Relaxed structures: CoSi

The amount of Nb in CoSi was varied, by putting it in place of one Co atom in cells of 32, 16 and 8 atoms. In each cell the atoms and the lattice relaxed.

CoSi (Pm-3m), spin-polarized, relaxed in PBEsol (GPAW):
{"group": "Pm-3m", "cell": {"a": 2.76}, "sites": [["Co", "1a", 0, 0, 0], ["Si", "1b", 0.5, 0.5, 0.5]]}

CoSi (Pm-3m), spin-polarized, relaxed in LDA (our DFT code):
{"group": "Pm-3m", "cell": {"a": 2.727}, "sites": [["Co", "1a", 0, 0, 0], ["Si", "1b", 0.5, 0.5, 0.5]]}

CoSi (Pm-3m), spin-polarized, relaxed in HSE03 (our DFT code):
{"group": "Pm-3m", "cell": {"a": 2.762}, "sites": [["Co", "1a", 0, 0, 0], ["Si", "1b", 0.5, 0.5, 0.5]]}

Nb substituting for Co in CoSi (Pm-3m), 6.25% Nb, spin-polarized, relaxed in PBEsol (GPAW):
{"group": "Fm-3m", "cell": {"a": 11.168}, "sites": [["Co", "4b", 0, 0, 0.5], ["Co", "8c", 0.25, 0.25, 0.25], ["Co", "24d", 0, 0.25, 0.25], ["Co", "24e", 0, 0, 0.2568], ["Nb", "4a", 0, 0, 0], ["Si", "32f", 0.1242, 0.1242, 0.3758], ["Si", "32f", 0.1295, 0.1295, 0.1295]]}

Nb substituting for Co in CoSi (Pm-3m), 6.25% Nb, spin-polarized, relaxed in LDA (our DFT code) (doubtful):
{"group": "Fm-3m", "cell": {"a": 11.036}, "sites": [["Co", "4b", 0, 0, 0.5], ["Co", "8c", 0.25, 0.25, 0.25], ["Co", "24d", 0, 0.25, 0.25], ["Co", "24e", 0, 0, 0.2573], ["Nb", "4a", 0, 0, 0], ["Si", "32f", 0.1242, 0.1242, 0.3758], ["Si", "32f", 0.1301, 0.1301, 0.1301]]}

Nb substituting for Co in CoSi (Pm-3m), 6.25% Nb, spin-polarized, relaxed in r2SCAN (VASP) (doubtful):
{"group": "Fm-3m", "cell": {"a": 11.163}, "sites": [["Co", "4b", 0, 0, 0.5], ["Co", "8c", 0.25, 0.25, 0.25], ["Co", "24d", 0, 0.25, 0.25], ["Co", "24e", 0, 0, 0.2574], ["Nb", "4a", 0, 0, 0], ["Si", "32f", 0.1238, 0.1238, 0.3762], ["Si", "32f", 0.129, 0.129, 0.129]]}

Nb substituting for Co in CoSi (Pm-3m), 6.25% Nb, spin-polarized, relaxed in HSE06 (our DFT code) (doubtful):
{"group": "Fm-3m", "cell": {"a": 11.156}, "sites": [["Co", "4b", 0, 0, 0.5], ["Co", "8c", 0.25, 0.25, 0.25], ["Co", "24d", 0, 0.25, 0.25], ["Co", "24e", 0, 0, 0.2587], ["Nb", "4a", 0, 0, 0], ["Si", "32f", 0.1239, 0.1239, 0.3761], ["Si", "32f", 0.129, 0.129, 0.129]]}

Nb substituting for Co in CoSi (Pm-3m), 6.25% Nb, spin-polarized, relaxed in HSE03 (our DFT code) (doubtful):
{"group": "Fm-3m", "cell": {"a": 11.172}, "sites": [["Co", "4b", 0, 0, 0.5], ["Co", "8c", 0.25, 0.25, 0.25], ["Co", "24d", 0, 0.25, 0.25], ["Co", "24e", 0, 0, 0.2587], ["Nb", "4a", 0, 0, 0], ["Si", "32f", 0.1239, 0.1239, 0.3761], ["Si", "32f", 0.129, 0.129, 0.129]]}

Nb substituting for Co in CoSi (Pm-3m), 12.5% Nb, spin-polarized, relaxed in PBEsol (GPAW):
{"group": "Pm-3m", "cell": {"a": 5.635}, "sites": [["Co", "1b", 0.5, 0.5, 0.5], ["Co", "3c", 0, 0.5, 0.5], ["Co", "3d", 0, 0, 0.5], ["Nb", "1a", 0, 0, 0], ["Si", "8g", 0.2571, 0.2571, 0.2571]]}

Nb substituting for Co in CoSi (Pm-3m), 12.5% Nb, spin-polarized, relaxed in LDA (our DFT code) (doubtful):
{"group": "Pm-3m", "cell": {"a": 5.575}, "sites": [["Co", "1b", 0.5, 0.5, 0.5], ["Co", "3c", 0, 0.5, 0.5], ["Co", "3d", 0, 0, 0.5], ["Nb", "1a", 0, 0, 0], ["Si", "8g", 0.2576, 0.2576, 0.2576]]}

Nb substituting for Co in CoSi (Pm-3m), 12.5% Nb, spin-polarized, relaxed in r2SCAN (VASP) (doubtful):
{"group": "Pm-3m", "cell": {"a": 5.637}, "sites": [["Co", "1b", 0.5, 0.5, 0.5], ["Co", "3c", 0, 0.5, 0.5], ["Co", "3d", 0, 0, 0.5], ["Nb", "1a", 0, 0, 0], ["Si", "8g", 0.256, 0.256, 0.256]]}

Nb substituting for Co in CoSi (Pm-3m), 12.5% Nb, spin-polarized, relaxed in HSE06 (our DFT code) (doubtful):
{"group": "Pm-3m", "cell": {"a": 5.64}, "sites": [["Co", "1b", 0.5, 0.5, 0.5], ["Co", "3c", 0, 0.5, 0.5], ["Co", "3d", 0, 0, 0.5], ["Nb", "1a", 0, 0, 0], ["Si", "8g", 0.2561, 0.2561, 0.2561]]}

Nb substituting for Co in CoSi (Pm-3m), 12.5% Nb, spin-polarized, relaxed in HSE03 (our DFT code) (doubtful):
{"group": "Pm-3m", "cell": {"a": 5.646}, "sites": [["Co", "1b", 0.5, 0.5, 0.5], ["Co", "3c", 0, 0.5, 0.5], ["Co", "3d", 0, 0, 0.5], ["Nb", "1a", 0, 0, 0], ["Si", "8g", 0.2562, 0.2562, 0.2562]]}

Nb substituting for Co in CoSi (Pm-3m), 25% Nb, spin-polarized, relaxed in PBEsol (GPAW):
{"group": "Im-3m", "cell": {"a": 5.742}, "sites": [["Co", "6b", 0, 0, 0.5], ["Nb", "2a", 0, 0, 0], ["Si", "8c", 0.25, 0.25, 0.25]]}

Nb substituting for Co in CoSi (Pm-3m), 25% Nb, spin-polarized, relaxed in LDA (our DFT code):
{"group": "Im-3m", "cell": {"a": 5.689}, "sites": [["Co", "6b", 0, 0, 0.5], ["Nb", "2a", 0, 0, 0], ["Si", "8c", 0.25, 0.25, 0.25]]}

Nb substituting for Co in CoSi (Pm-3m), 25% Nb, spin-polarized, relaxed in r2SCAN (VASP) (doubtful):
{"group": "Im-3m", "cell": {"a": 5.744}, "sites": [["Co", "6b", 0, 0, 0.5], ["Nb", "2a", 0, 0, 0], ["Si", "8c", 0.25, 0.25, 0.25]]}

Nb substituting for Co in CoSi (Pm-3m), 25% Nb, spin-polarized, relaxed in HSE06 (our DFT code) (doubtful):
{"group": "Im-3m", "cell": {"a": 5.765}, "sites": [["Co", "6b", 0, 0, 0.5], ["Nb", "2a", 0, 0, 0], ["Si", "8c", 0.25, 0.25, 0.25]]}

Nb substituting for Co in CoSi (Pm-3m), 25% Nb, spin-polarized, relaxed in HSE03 (our DFT code) (doubtful):
{"group": "Im-3m", "cell": {"a": 5.772}, "sites": [["Co", "6b", 0, 0, 0.5], ["Nb", "2a", 0, 0, 0], ["Si", "8c", 0.25, 0.25, 0.25]]}
